Relaxed structures: OsPAs

In OsPAs, every As atom was replaced by Sb or Bi. Each began in the structure of OsPAs, and the atoms and the lattice relaxed within its symmetry.

OsPSb (Pmn21), held on the lattice of OsPAs, relaxed in PBE:
{"group": "Pmn2_1", "cell": {"a": 2.996, "b": 5.309, "c": 6.09}, "sites": [["Os", "2a", 0, 0.287, 0.0105], ["P", "2a", 0, 0.4322, 0.3593], ["Sb", "2a", 0, 0.0911, 0.6302]]}
